Lu12Ni6In (Im-3)

The starting structure is that of Sm12Co6In (Im-3), with Co replaced by Ni, and Sm replaced by Lu.

VASP relaxed the atoms and the lattice in PBE, with PBE PAW potentials (Ni_pv, In_d, Lu_3), a 520 eV cutoff, Gaussian smearing of 0.1 eV and 4×4×4 k-points along the computed cell's own vectors. The spins are collinear and spin–orbit coupling is left out, so no moment has an orbital part. An atom's moment is the part within a sphere round it, so the atoms' moments needn't add up to the cell's.

Computing times, on virtual CPUs of a shared Intel Xeon server
Method | k-points | Work | Runs | Total CPU time
PBE (VASP) | 4×4×4 | 1 cell of 19 atoms, relaxed | 4 | 4.6 h
A total includes any relaxation, mostly from another method's geometry, and further runs for band edges, spin states, other properties or references, whose cells and meshes can differ.

The PBE formation energy is against the pure elements, each relaxed by the same method, and has no fitted corrections. In a test on known compounds, such values lay typically 0.05 eV per atom from measured enthalpies, and over 0.18 in one case of ten. It doesn't show whether the crystal is stable against other compounds.

Net spin moment of the 19-atom cell: PBE gives 0.00 μB
Formation energy: PBE gives −0.406 eV/atom
Volume: PBE gives 22.30 Å³ per atom

In PBE the state given has no atom with a moment of 0.1 μB or more, and no gap or one of under 0.1 eV. Its spins started with sizes of 1.5 μB on Ni. The crystal was first relaxed from a start with parallel spins, and two other patterns of signs were then tried at that geometry. Both ended with much the same moments as the first. An order that wasn't tried may lie lower. The relaxation kept the symmetry of the atoms and their starting spins. Any distortions of under 0.02 Å were then averaged out.

The crystal is cubic, Im-3 (No. 204), with a = 9.463 Å. These and the sites are of the conventional cell, and the computed one has 19 atoms.

Element | Site | Position | Spin moment in PBE (μB)
Ni | 12e | 0, 0.1240, 1/2 | 0.00
In | 2a | 0, 0, 0 | 0.00
Lu | 24g | 0, 0.3010, 0.1881 | 0.00